Relaxed structures: SnSi3C4

A uniaxial stress strained SnSi3C4 along [111]. Positive strain is tensile. Indices refer to the conventional cell of the ordered crystal (P-43m). The atoms and the rest of the lattice relaxed, so that the only stress is the imposed one.

SnSi3C4 (P-43m), relaxed in LDA (our DFT code):
{"group": "P-43m", "cell": {"a": 4.492}, "sites": [["C", "4e", 0.2685, 0.2685, 0.7315], ["Si", "3c", 0, 0.5, 0.5], ["Sn", "1a", 0, 0, 0]]}

SnSi3C4 (P-43m), relaxed in PBEsol (CP2K):
{"group": "P-43m", "cell": {"a": 4.548}, "sites": [["C", "4e", 0.2693, 0.2693, 0.7307], ["Si", "3c", 0, 0.5, 0.5], ["Sn", "1a", 0, 0, 0]]}

SnSi3C4 (P-43m), -1.6% uniaxial strain along [111], relaxed in LDA (our DFT code):
{"group": "R3m", "cell": {"a": 6.367, "c": 7.655}, "sites": [["C", "3a", 0, 0, 0.4816], ["C", "9b", 0.1794, 0.3588, 0.8384], ["Si", "9b", 0.167, 0.3339, 0.0835], ["Sn", "3a", 0, 0, 0.7525]]}

SnSi3C4 (P-43m), -1.6% uniaxial strain along [111], relaxed in PBE (ABINIT):
{"group": "R3m", "cell": {"a": 6.452, "c": 7.759}, "sites": [["C", "3a", 0, 0, 0.4814], ["C", "9b", 0.1795, 0.359, 0.8386], ["Si", "9b", 0.1669, 0.3339, 0.0835], ["Sn", "3a", 0, 0, 0.7524]]}

SnSi3C4 (P-43m), -1.6% uniaxial strain along [111], relaxed in r2SCAN (our DFT code):
{"group": "R3m", "cell": {"a": 6.414, "c": 7.713}, "sites": [["C", "3a", 0, 0, 0.4816], ["C", "9b", 0.1793, 0.3587, 0.8385], ["Si", "9b", 0.1669, 0.3339, 0.0835], ["Sn", "3a", 0, 0, 0.7524]]}

SnSi3C4 (P-43m), -1.6% uniaxial strain along [111], relaxed in PBEsol (CP2K):
{"group": "R3m", "cell": {"a": 6.445, "c": 7.751}, "sites": [["C", "3a", 0, 0, 0.4808], ["C", "9b", 0.1799, 0.3597, 0.8388], ["Si", "9b", 0.167, 0.3339, 0.0835], ["Sn", "3a", 0, 0, 0.7523]]}

SnSi3C4 (P-43m), -0.8% uniaxial strain along [111], relaxed in LDA (our DFT code):
{"group": "R3m", "cell": {"a": 6.359, "c": 7.718}, "sites": [["C", "3a", 0, 0, 0.4815], ["C", "9b", 0.1792, 0.3584, 0.839], ["Si", "9b", 0.1668, 0.3336, 0.0834], ["Sn", "3a", 0, 0, 0.7512]]}

SnSi3C4 (P-43m), -0.8% uniaxial strain along [111], relaxed in PBE (ABINIT):
{"group": "R3m", "cell": {"a": 6.445, "c": 7.822}, "sites": [["C", "3a", 0, 0, 0.4813], ["C", "9b", 0.1793, 0.3587, 0.8391], ["Si", "9b", 0.1668, 0.3336, 0.0834], ["Sn", "3a", 0, 0, 0.7512]]}

SnSi3C4 (P-43m), -0.8% uniaxial strain along [111], relaxed in r2SCAN (our DFT code):
{"group": "R3m", "cell": {"a": 6.407, "c": 7.776}, "sites": [["C", "3a", 0, 0, 0.4815], ["C", "9b", 0.1792, 0.3583, 0.839], ["Si", "9b", 0.1668, 0.3336, 0.0834], ["Sn", "3a", 0, 0, 0.7512]]}

SnSi3C4 (P-43m), -0.8% uniaxial strain along [111], relaxed in PBEsol (CP2K):
{"group": "R3m", "cell": {"a": 6.438, "c": 7.814}, "sites": [["C", "3a", 0, 0, 0.4808], ["C", "9b", 0.1797, 0.3594, 0.8393], ["Si", "9b", 0.1668, 0.3336, 0.0834], ["Sn", "3a", 0, 0, 0.7511]]}

SnSi3C4 (P-43m), +0.8% uniaxial strain along [111], relaxed in LDA (our DFT code):
{"group": "R3m", "cell": {"a": 6.345, "c": 7.842}, "sites": [["C", "3a", 0, 0, 0.4814], ["C", "9b", 0.1788, 0.3576, 0.84], ["Si", "9b", 0.0003, 0.5001, 0.7499], ["Sn", "3a", 0, 0, 0.7488]]}

SnSi3C4 (P-43m), +0.8% uniaxial strain along [111], relaxed in PBE (ABINIT):
{"group": "R3m", "cell": {"a": 6.432, "c": 7.948}, "sites": [["C", "3a", 0, 0, 0.4812], ["C", "9b", 0.179, 0.358, 0.84], ["Si", "9b", 0.0003, 0.5001, 0.75], ["Sn", "3a", 0, 0, 0.7489]]}

SnSi3C4 (P-43m), +0.8% uniaxial strain along [111], relaxed in r2SCAN (our DFT code):
{"group": "R3m", "cell": {"a": 6.394, "c": 7.902}, "sites": [["C", "3a", 0, 0, 0.4815], ["C", "9b", 0.1788, 0.3576, 0.8399], ["Si", "9b", 0.0003, 0.5001, 0.75], ["Sn", "3a", 0, 0, 0.7489]]}

SnSi3C4 (P-43m), +0.8% uniaxial strain along [111], relaxed in PBEsol (CP2K):
{"group": "R3m", "cell": {"a": 6.426, "c": 7.94}, "sites": [["C", "3a", 0, 0, 0.4807], ["C", "9b", 0.1794, 0.3587, 0.8402], ["Si", "9b", 0.0003, 0.5001, 0.7499], ["Sn", "3a", 0, 0, 0.7489]]}

SnSi3C4 (P-43m), +1.6% uniaxial strain along [111], relaxed in LDA (our DFT code):
{"group": "R3m", "cell": {"a": 6.339, "c": 7.904}, "sites": [["C", "3a", 0, 0, 0.4814], ["C", "9b", 0.1786, 0.3573, 0.8404], ["Si", "9b", 0.0006, 0.5003, 0.7499], ["Sn", "3a", 0, 0, 0.7477]]}

SnSi3C4 (P-43m), +1.6% uniaxial strain along [111], relaxed in PBE (ABINIT):
{"group": "R3m", "cell": {"a": 6.426, "c": 8.011}, "sites": [["C", "3a", 0, 0, 0.4812], ["C", "9b", 0.1788, 0.3576, 0.8404], ["Si", "9b", 0.0005, 0.5003, 0.75], ["Sn", "3a", 0, 0, 0.7478]]}

SnSi3C4 (P-43m), +1.6% uniaxial strain along [111], relaxed in r2SCAN (our DFT code):
{"group": "R3m", "cell": {"a": 6.389, "c": 7.964}, "sites": [["C", "3a", 0, 0, 0.4814], ["C", "9b", 0.1787, 0.3573, 0.8403], ["Si", "9b", 0.0005, 0.5003, 0.75], ["Sn", "3a", 0, 0, 0.7479]]}

SnSi3C4 (P-43m), +1.6% uniaxial strain along [111], relaxed in PBEsol (CP2K):
{"group": "R3m", "cell": {"a": 6.42, "c": 8.003}, "sites": [["C", "3a", 0, 0, 0.4806], ["C", "9b", 0.1792, 0.3584, 0.8406], ["Si", "9b", 0.0006, 0.5003, 0.7499], ["Sn", "3a", 0, 0, 0.7479]]}

SnSi3C4 (P-43m), +1.6% uniaxial strain along [111], other dimensions held, relaxed in LDA (our DFT code):
{"group": "R3m", "cell": {"a": 6.352, "c": 7.904}, "sites": [["C", "3a", 0, 0, 0.4815], ["C", "9b", 0.1787, 0.3573, 0.8403], ["Si", "9b", 0.0005, 0.5002, 0.7499], ["Sn", "3a", 0, 0, 0.748]]}

SnSi3C4 (P-43m), +1.6% uniaxial strain along [111], other dimensions held, relaxed in PBE (ABINIT):
{"group": "R3m", "cell": {"a": 6.438, "c": 8.011}, "sites": [["C", "3a", 0, 0, 0.4812], ["C", "9b", 0.1788, 0.3576, 0.8403], ["Si", "9b", 0.0005, 0.5002, 0.75], ["Sn", "3a", 0, 0, 0.7481]]}

SnSi3C4 (P-43m), +1.6% uniaxial strain along [111], other dimensions held, relaxed in r2SCAN (our DFT code):
{"group": "R3m", "cell": {"a": 6.4, "c": 7.964}, "sites": [["C", "3a", 0, 0, 0.4815], ["C", "9b", 0.1787, 0.3573, 0.8402], ["Si", "9b", 0.0005, 0.5002, 0.75], ["Sn", "3a", 0, 0, 0.7481]]}

SnSi3C4 (P-43m), +1.6% uniaxial strain along [111], other dimensions held, relaxed in PBEsol (CP2K):
{"group": "R3m", "cell": {"a": 6.431, "c": 8.003}, "sites": [["C", "3a", 0, 0, 0.4807], ["C", "9b", 0.1792, 0.3584, 0.8405], ["Si", "9b", 0.0005, 0.5003, 0.7499], ["Sn", "3a", 0, 0, 0.7482]]}
